ScFe3B2 (P6/mmm)

ScFe3B2 was built from ScCo3B2 (P6/mmm) by replacing Co by Fe.

PBEsol: plane-wave DFT (VASP), gave the structure
PET-OMat-S: machine-learned potential, relaxed for itself
r2SCAN: meta-GGA DFT (VASP), relaxed for itself

Computing times, on virtual CPUs of a shared Intel Xeon server
Method | k-points | One run
PBEsol (VASP) | 9×9×13 | 3 min on 1 CPU
r2SCAN (VASP) | 9×9×13 | 3.2 min on 4 CPUs
PET-OMat-S | n/a | under 1 s on 1 CPU
One run is the wall time to compute the 6-atom cell from scratch, at fixed geometry with those k-points, plus any analysis of its bands, orbitals and charges, which differs between methods.

A machine-learned potential finds that this structure, once disturbed, distorts and gains at least 16 meV per atom. The density of states is a broadened average over interpolated bands, and can be 20% or more from the value at the Fermi level itself. Bulk ScFe3B2 was computed with parallel spins. At its relaxed geometry under PBEsol, the lower of two antiparallel starts ends within 15 meV per magnetic atom, so the true order is left open.

The crystal is hexagonal (P6/mmm). Its primitive cell in extended XYZ format, in Å:
6
Lattice="2.4414 0 4.2287 2.4414 0 -4.2287 0 2.9802 0" pbc="T T T"
B 2.441 0 -1.41
B 2.441 0 1.41
Sc 0 0 0
Fe 1.221 1.49 2.114
Fe 1.221 1.49 -2.114
Fe 2.441 1.49 0

Property | Method and value
Formation energy (eV/atom) | PBEsol gives −0.479, PET-OMat-S gives −0.426
Spin moment per atom (μB) | PBEsol gives 0.51, r2SCAN gives 0.78
Volume per atom (Å³) | PBEsol gives 10.26, PET-OMat-S gives 10.59
Bulk modulus (GPa) | PET-OMat-S gives 203
Density of states at E_F (states/eV per atom) | PBEsol gives 0.81, r2SCAN gives 0.47
Highest phonon at Γ (cm⁻¹) | PBEsol gives 691, PET-OMat-S gives 649

It has no band gap in PBEsol, and the states at the Fermi level are mainly Fe d.

At 0 K, PBEsol finds no imaginary vibration at the zone centre, though PET-OMat-S finds it unstable, with imaginary vibration in a supercell of 48 atoms (down to 70i cm⁻¹).